Crystal record: BiSbTe2Se2 (Cm)

BiSbTe2Se2 was built from BiTeSe (C2/m) by making a 1 + 1 superlattice of Bi and Sb (001) planes (on the ordered crystal's own axes).

The geometry is from PBEsol (VASP, 450 eV cutoff) under symmetry constraints. Single-point runs followed with the hybrid HSE06 (PySCF). Values from the machine-learned potential PET-MAD-S 1.6 follow a separate relaxation.

Computing times, on virtual CPUs of a shared Intel Xeon server
Method | k-points | One run
PBEsol (VASP) | 6×4×6 | not given
MVS (VASP) | 6×4×6 | not given
r2SCAN (VASP) | 6×4×6 | not given
B1WC (VASP) | 3×2×3 | not given
HSE06 (PySCF) | 3×2×3 | 15 min on 1 CPU
PET-MAD-S 1.6 | n/a | under 1 s on 1 CPU
One run is the wall time to compute the 6-atom cell from scratch, at fixed geometry with those k-points, plus any analysis of its bands, orbitals and charges, which differs between methods.

The cell's proportions changed by 32% as it relaxed. The HSE06 k-mesh misses a band edge, which was reached by a step of 0.29 eV along the PBEsol bands. Spin-orbit coupling is left out of the properties listed below, though the crystal holds Bi, Sb and Te.

data_BiSbTe2Se2
_symmetry_space_group_name_H-M 'Cm'
_symmetry_Int_Tables_number 8
_cell_length_a 16.383
_cell_length_b 4.244
_cell_length_c 5.908
_cell_angle_alpha 90
_cell_angle_beta 110.45
_cell_angle_gamma 90
loop_
_atom_site_label
_atom_site_fract_x
_atom_site_fract_y
_atom_site_fract_z
Se1 0.2107 0 0.7152
Se2 0.7827 0 0.2717
Te1 0.4787 0 0.7512
Te2 0.5271 0 0.2562
Sb1 0.1604 0 0.2444
Bi1 0.8404 0 0.7613

Bi has 4 Se at 2.71 to 3.46 and 2 Te at 3.12 Å; Sb has 3 Se at 2.61 to 2.88 and 2 Te at 3.06 Å.

Property | PBEsol | HSE06 | PET-MAD-S 1.6
Band gap (eV) | 0.30 | 0.85 | n/a
Formation energy (eV/atom) | −0.160 | n/a | −0.240
Volume per atom (Å³) | 32.07 | n/a | 34.19
Harmonic-mean electron mass (m_e) | 0.196 | n/a | n/a

In PBEsol the gap is indirect; the valence edge is mainly Te p. In GPAW, PBEsol gives a harmonic-mean electron mass of 0.142 m_e.

At 0 K, PBEsol finds it unstable against strain.